Relaxed structures: Ga2IBr

In Ga2IBr, every Ga atom was replaced by Al or In. Each began in the structure of Ga2IBr, and the atoms and the lattice relaxed within its symmetry.

Ga2IBr (C2/m), relaxed in rVV10 (our DFT code):
{"group": "C2/m", "cell": {"a": 9.014, "b": 4.696, "c": 13.758, "beta": 104.99}, "sites": [["Br", "4i", 0.0559, 0, 0.6414], ["Ga", "4i", 0.2022, 0, 0.5], ["Ga", "4i", 0.2049, 0.5, 0.0002], ["I", "4i", 0.0633, 0.5, 0.1606]]}

Ga2IBr (C2/m), relaxed in optPBE-vdW (VASP):
{"group": "C2/m", "cell": {"a": 8.996, "b": 4.708, "c": 14.264, "beta": 104.48}, "sites": [["Br", "4i", 0.0541, 0, 0.6362], ["Ga", "4i", 0.202, 0, 0.4999], ["Ga", "4i", 0.2046, 0.5, 0.0001], ["I", "4i", 0.0612, 0.5, 0.1545]]}

Ga2IBr (C2/m), relaxed in r2SCAN+D3(BJ) (our DFT code):
{"group": "C2/m", "cell": {"a": 8.786, "b": 4.587, "c": 14.137, "beta": 104.25}, "sites": [["Br", "4i", 0.0533, 0, 0.6347], ["Ga", "4i", 0.2012, 0, 0.5], ["Ga", "4i", 0.2041, 0.5, 0.0002], ["I", "4i", 0.0606, 0.5, 0.1532]]}

Ga2IBr (C2/m), relaxed in HSE06+D3(BJ) (our DFT code):
{"group": "C2/m", "cell": {"a": 8.815, "b": 4.582, "c": 13.702, "beta": 104.71}, "sites": [["Br", "4i", 0.0547, 0, 0.6383], ["Ga", "4i", 0.2008, 0, 0.5], ["Ga", "4i", 0.2038, 0.5, 0.0001], ["I", "4i", 0.0619, 0.5, 0.1567]]}

Ga2IBr (C2/m), relaxed in LDA (CP2K):
{"group": "C2/m", "cell": {"a": 8.726, "b": 4.56, "c": 13.584, "beta": 104.59}, "sites": [["Br", "4i", 0.0545, 0, 0.6392], ["Ga", "4i", 0.2019, 0, 0.5001], ["Ga", "4i", 0.205, 0.5, 0.0004], ["I", "4i", 0.0618, 0.5, 0.1581]]}

Al2IBr (C2/m), relaxed in rVV10 (our DFT code):
{"group": "C2/m", "cell": {"a": 9.237, "b": 4.791, "c": 13.459, "beta": 105.64}, "sites": [["Al", "4i", 0.196, 0, 0.5001], ["Al", "4i", 0.2006, 0.5, 0.0002], ["Br", "4i", 0.0552, 0, 0.6406], ["I", "4i", 0.0632, 0.5, 0.1612]]}

Al2IBr (C2/m), relaxed in optPBE-vdW (VASP):
{"group": "C2/m", "cell": {"a": 9.186, "b": 4.8, "c": 14.008, "beta": 104.95}, "sites": [["Al", "4i", 0.1953, 0, 0.4999], ["Al", "4i", 0.1997, 0.5, 0.0001], ["Br", "4i", 0.0532, 0, 0.6352], ["I", "4i", 0.0608, 0.5, 0.1549]]}

Al2IBr (C2/m), relaxed in HSE06+D3(BJ) (our DFT code):
{"group": "C2/m", "cell": {"a": 9.02, "b": 4.715, "c": 13.481, "beta": 105.14}, "sites": [["Al", "4i", 0.1939, 0, 0.5], ["Al", "4i", 0.1983, 0.5, 0.0001], ["Br", "4i", 0.0539, 0, 0.6379], ["I", "4i", 0.0615, 0.5, 0.1576]]}

In2IBr (P-1), relaxed in optPBE-vdW (VASP) (doubtful: this method may have relaxed the cell to another structure than the given one):
{"group": "P-1", "cell": {"a": 5.652, "b": 6.137, "c": 11.549, "alpha": 78.46, "beta": 75.95, "gamma": 62.69}, "sites": [["Br", "2i", 0.0675, 0.5339, 0.3343], ["I", "2i", 0.4332, 0.9559, 0.1827], ["In", "2i", 0.2013, 0.1022, 0.4955], ["In", "2i", 0.2895, 0.4134, 0.0073]]}

In2IBr (P-1), relaxed in r2SCAN+D3(BJ) (our DFT code) (doubtful: it relaxed to a cell whose proportions differ from the given one's by over 8%):
{"group": "P-1", "cell": {"a": 5.313, "b": 5.833, "c": 11.814, "alpha": 79.71, "beta": 77.02, "gamma": 62.92}, "sites": [["Br", "2i", 0.063, 0.532, 0.342], ["I", "2i", 0.4298, 0.9628, 0.1777], ["In", "2i", 0.2024, 0.0976, 0.4976], ["In", "2i", 0.2932, 0.4108, 0.0027]]}

In2IBr (P-1), relaxed in HSE06+D3(BJ) (our DFT code) (doubtful: it relaxed to a cell whose proportions differ from the given one's by over 8%):
{"group": "P-1", "cell": {"a": 5.278, "b": 5.875, "c": 11.163, "alpha": 88.8, "beta": 76.33, "gamma": 63.31}, "sites": [["Br", "2i", 0.4009, 0.5329, 0.6652], ["I", "2i", 0.3881, 0.0408, 0.1831], ["In", "2i", 0.2962, 0.413, 0.9947], ["In", "2i", 0.3003, 0.9031, 0.4962]]}

In2IBr (P-1), relaxed in LDA (CP2K):
{"group": "P-1", "cell": {"a": 5.334, "b": 6.007, "c": 10.475, "alpha": 88.62, "beta": 75.27, "gamma": 63.7}, "sites": [["Br", "2i", 0.3978, 0.5336, 0.6738], ["I", "2i", 0.378, 0.0515, 0.1868], ["In", "2i", 0.2995, 0.4263, 0.9747], ["In", "2i", 0.3012, 0.913, 0.4843]]}

Al2IBr (C2/m), held on the lattice of Ga2IBr, relaxed in rVV10 (our DFT code):
{"group": "C2/m", "cell": {"a": 9.015, "b": 4.696, "c": 13.755, "beta": 105.01}, "sites": [["Al", "4i", 0.195, 0, 0.5], ["Al", "4i", 0.199, 0.5, 0.0002], ["Br", "4i", 0.055, 0, 0.6397], ["I", "4i", 0.0629, 0.5, 0.1602]]}

Al2IBr (C2/m), held on the lattice of Ga2IBr, relaxed in optPBE-vdW (VASP):
{"group": "C2/m", "cell": {"a": 8.997, "b": 4.708, "c": 14.268, "beta": 104.48}, "sites": [["Al", "4i", 0.1944, 0, 0.4999], ["Al", "4i", 0.1981, 0.5, 0.0001], ["Br", "4i", 0.0533, 0, 0.6345], ["I", "4i", 0.0609, 0.5, 0.1541]]}

Al2IBr (C2/m), held on the lattice of Ga2IBr, relaxed in r2SCAN+D3(BJ) (our DFT code):
{"group": "C2/m", "cell": {"a": 8.786, "b": 4.587, "c": 14.137, "beta": 104.25}, "sites": [["Al", "4i", 0.1917, 0, 0.5], ["Al", "4i", 0.1952, 0.5, 0.0002], ["Br", "4i", 0.0533, 0, 0.6349], ["I", "4i", 0.061, 0.5, 0.1546]]}

Al2IBr (C2/m), held on the lattice of Ga2IBr, relaxed in HSE06+D3(BJ) (our DFT code):
{"group": "C2/m", "cell": {"a": 8.817, "b": 4.582, "c": 13.698, "beta": 104.73}, "sites": [["Al", "4i", 0.1919, 0, 0.5], ["Al", "4i", 0.1956, 0.5, 0.0002], ["Br", "4i", 0.0544, 0, 0.6379], ["I", "4i", 0.062, 0.5, 0.1576]]}
